Relaxed structures: SrTiO3

In SrTiO3, one Sr atom in 8 was replaced by Rh or Ir. All runs used one cell of 40 atoms, in which the atoms and the lattice relaxed.

SrTiO3 (I4/mcm), relaxed in r2SCAN+D3(BJ)-ATM:
{"group": "I4/mcm", "cell": {"a": 5.506, "c": 7.813}, "sites": [["O", "4a", 0, 0, 0.25], ["O", "8h", 0.2328, 0.2672, 0.5], ["Sr", "4b", 0, 0.5, 0.25], ["Ti", "4c", 0, 0, 0]]}

Rh substituting for Sr in SrTiO3 (I4/mcm), 1 in 8, spin-polarized, relaxed in HSE06:
{"group": "I-4m2", "cell": {"a": 7.772, "c": 15.467}, "sites": [["O", "8g", 0.2426, 0.2426, 0.5], ["O", "8h", 0.2325, 0.2675, 0.75], ["O", "8i", 0, 0.2181, 0.6233], ["O", "8i", 0, 0.2233, 0.1249], ["O", "8i", 0, 0.2748, 0.8796], ["O", "8i", 0, 0.2874, 0.3598], ["Rh", "2c", 0, 0.5, 0.25], ["Sr", "2a", 0, 0, 0], ["Sr", "2b", 0, 0, 0.5], ["Sr", "2d", 0, 0.5, 0.75], ["Sr", "4e", 0, 0, 0.2509], ["Sr", "4f", 0, 0.5, 0.004], ["Ti", "16j", 0.2486, 0.2508, 0.8732]]}

Rh substituting for Sr in SrTiO3 (I4/mcm), 1 in 8, spin-polarized, relaxed in PBEsol:
{"group": "I-4m2", "cell": {"a": 7.753, "c": 15.467}, "sites": [["O", "8g", 0.2407, 0.2407, 0.5], ["O", "8h", 0.2302, 0.2698, 0.75], ["O", "8i", 0, 0.212, 0.6234], ["O", "8i", 0, 0.2187, 0.1236], ["O", "8i", 0, 0.2799, 0.8804], ["O", "8i", 0, 0.293, 0.3571], ["Rh", "2c", 0, 0.5, 0.25], ["Sr", "2a", 0, 0, 0], ["Sr", "2b", 0, 0, 0.5], ["Sr", "2d", 0, 0.5, 0.75], ["Sr", "4e", 0, 0, 0.2508], ["Sr", "4f", 0, 0.5, 0.005], ["Ti", "16j", 0.2487, 0.2511, 0.873]]}

Rh substituting for Sr in SrTiO3 (I4/mcm), 1 in 8, spin-polarized, relaxed in r2SCAN:
{"group": "I-4m2", "cell": {"a": 7.794, "c": 15.525}, "sites": [["O", "8g", 0.2422, 0.2422, 0.5], ["O", "8h", 0.232, 0.268, 0.75], ["O", "8i", 0, 0.2167, 0.6233], ["O", "8i", 0, 0.2223, 0.1247], ["O", "8i", 0, 0.276, 0.8798], ["O", "8i", 0, 0.2884, 0.3594], ["Rh", "2c", 0, 0.5, 0.25], ["Sr", "2a", 0, 0, 0], ["Sr", "2b", 0, 0, 0.5], ["Sr", "2d", 0, 0.5, 0.75], ["Sr", "4e", 0, 0, 0.2508], ["Sr", "4f", 0, 0.5, 0.0043], ["Ti", "16j", 0.2487, 0.2509, 0.8732]]}

Rh substituting for Sr in SrTiO3 (I4/mcm), 1 in 8, spin-polarized, relaxed in r2SCAN+D3(BJ)-ATM:
{"group": "I-4m2", "cell": {"a": 7.775, "c": 15.496}, "sites": [["O", "8g", 0.242, 0.242, 0.5], ["O", "8h", 0.2319, 0.2681, 0.75], ["O", "8i", 0, 0.2161, 0.6233], ["O", "8i", 0, 0.2219, 0.1246], ["O", "8i", 0, 0.2765, 0.8799], ["O", "8i", 0, 0.2889, 0.3592], ["Rh", "2c", 0, 0.5, 0.25], ["Sr", "2a", 0, 0, 0], ["Sr", "2b", 0, 0, 0.5], ["Sr", "2d", 0, 0.5, 0.75], ["Sr", "4e", 0, 0, 0.2507], ["Sr", "4f", 0, 0.5, 0.0043], ["Ti", "16j", 0.2487, 0.2509, 0.8732]]}

Ir substituting for Sr in SrTiO3 (I4/mcm), 1 in 8, spin-polarized, relaxed in HSE06:
{"group": "I-4m2", "cell": {"a": 7.776, "c": 15.462}, "sites": [["Ir", "2c", 0, 0.5, 0.25], ["O", "8g", 0.2417, 0.2417, 0.5], ["O", "8h", 0.2301, 0.27, 0.75], ["O", "8i", 0, 0.2163, 0.6232], ["O", "8i", 0, 0.2211, 0.1241], ["O", "8i", 0, 0.2761, 0.8802], ["O", "8i", 0, 0.2902, 0.3585], ["Sr", "2a", 0, 0, 0], ["Sr", "2b", 0, 0, 0.5], ["Sr", "2d", 0, 0.5, 0.75], ["Sr", "4e", 0, 0, 0.251], ["Sr", "4f", 0, 0.5, 0.0045], ["Ti", "16j", 0.2479, 0.2509, 0.8731]]}

Ir substituting for Sr in SrTiO3 (I4/mcm), 1 in 8, spin-polarized, relaxed in PBEsol:
{"group": "I-4m2", "cell": {"a": 7.754, "c": 15.467}, "sites": [["Ir", "2c", 0, 0.5, 0.25], ["O", "8g", 0.2396, 0.2396, 0.5], ["O", "8h", 0.2281, 0.2719, 0.75], ["O", "8i", 0, 0.2098, 0.6234], ["O", "8i", 0, 0.2165, 0.1227], ["O", "8i", 0, 0.2814, 0.8809], ["O", "8i", 0, 0.2972, 0.3551], ["Sr", "2a", 0, 0, 0], ["Sr", "2b", 0, 0, 0.5], ["Sr", "2d", 0, 0.5, 0.75], ["Sr", "4e", 0, 0, 0.2507], ["Sr", "4f", 0, 0.5, 0.0052], ["Ti", "16j", 0.2481, 0.2512, 0.8729]]}

Ir substituting for Sr in SrTiO3 (I4/mcm), 1 in 8, spin-polarized, relaxed in r2SCAN:
{"group": "I-4m2", "cell": {"a": 7.796, "c": 15.524}, "sites": [["Ir", "2c", 0, 0.5, 0.25], ["O", "8g", 0.2412, 0.2412, 0.5], ["O", "8h", 0.2296, 0.2704, 0.75], ["O", "8i", 0, 0.2144, 0.6232], ["O", "8i", 0, 0.2197, 0.1238], ["O", "8i", 0, 0.2778, 0.8804], ["O", "8i", 0, 0.292, 0.3578], ["Sr", "2a", 0, 0, 0], ["Sr", "2b", 0, 0, 0.5], ["Sr", "2d", 0, 0.5, 0.75], ["Sr", "4e", 0, 0, 0.2508], ["Sr", "4f", 0, 0.5, 0.0048], ["Ti", "16j", 0.248, 0.251, 0.873]]}

Ir substituting for Sr in SrTiO3 (I4/mcm), 1 in 8, spin-polarized, relaxed in r2SCAN+D3(BJ)-ATM:
{"group": "I-4m2", "cell": {"a": 7.778, "c": 15.495}, "sites": [["Ir", "2c", 0, 0.5, 0.25], ["O", "8g", 0.2411, 0.2411, 0.5], ["O", "8h", 0.2295, 0.2705, 0.75], ["O", "8i", 0, 0.2141, 0.6232], ["O", "8i", 0, 0.2196, 0.1237], ["O", "8i", 0, 0.278, 0.8805], ["O", "8i", 0, 0.2922, 0.3578], ["Sr", "2a", 0, 0, 0], ["Sr", "2b", 0, 0, 0.5], ["Sr", "2d", 0, 0.5, 0.75], ["Sr", "4e", 0, 0, 0.2507], ["Sr", "4f", 0, 0.5, 0.0048], ["Ti", "16j", 0.2481, 0.251, 0.8731]]}
